Tetragonal HgHf2Ti from first principles

HgHf2Ti was derived from MgZr2Ti (P4/mmm) by replacing Zr by Hf, then replacing Mg by Hg.

The geometry is from r2SCAN (our DFT code, 500 eV cutoff) under symmetry constraints. Values from the hybrid HSE06 (our DFT code), PBEsol (our DFT code) and r2SCAN+SOC (our DFT code) follow a separate relaxation.

Computing times, on virtual CPUs of a shared AMD EPYC server
Method | k-points | One run
r2SCAN (our DFT code) | 12×12×4 | 47 s on 1 CPU
r2SCAN (VASP) | 12×12×4 | not given
PBEsol (our DFT code) | 12×12×4 | 27 s on 1 CPU
mBEEF (VASP) | 12×12×4 | not given
r2SCAN+SOC (our DFT code) | 12×12×4 | 76 s on 1 CPU
HSE06 (our DFT code) | 10×10×3 | 43 s on 4 CPUs
One run is the wall time to compute the 4-atom cell from scratch, at fixed geometry with those k-points, plus any analysis of its bands, orbitals and charges, which differs between methods.

HSE06 tends to make a metal's bands too wide and its moments too large, so a GGA is often nearer to measurement. The density of states is a broadened average over interpolated bands, and can be 20% or more from the value at the Fermi level itself.

Property | Method and value
Formation energy (eV/atom) | r2SCAN gives −0.070, HSE06 gives −0.080, PBEsol gives −0.117, r2SCAN+SOC gives −0.111
Volume per atom (Å³) | r2SCAN gives 20.28, HSE06 gives 20.49, PBEsol gives 19.68, r2SCAN+SOC gives 20.17
Bulk modulus (GPa) | HSE06 gives 111, PBEsol gives 120
Density of states at E_F (states/eV per atom) | r2SCAN gives 0.99, HSE06 gives 0.66, PBEsol gives 0.95, r2SCAN+SOC gives 0.97
Shear modulus (GPa) | PBEsol gives 45
Debye temperature from elasticity (K) | PBEsol gives 231
Highest phonon at Γ (cm⁻¹) | r2SCAN gives 237, HSE06 gives 229, PBEsol gives 245

It has no band gap in r2SCAN, and the states at the Fermi level are mainly Hf d and Ti d. It has none in HSE06 either. Local-orbital WC in the program SIESTA disagrees on the formation energy, giving −0.239 eV/atom. The machine-learned potential PET-MAD-S 1.6 has no result, as it relaxes the crystal to another structure.

At 0 K, r2SCAN finds no imaginary vibration at the zone centre.

{"space_group": "P4/mmm (No. 123)", "abc_angstrom": [3.078, 3.078, 8.563], "angles": [90, 90, 90], "sites": [["Hg", "1a", 0, 0, 0], ["Ti", "1b", 0, 0, 0.5], ["Hf", "2h", 0.5, 0.5, 0.2588]]}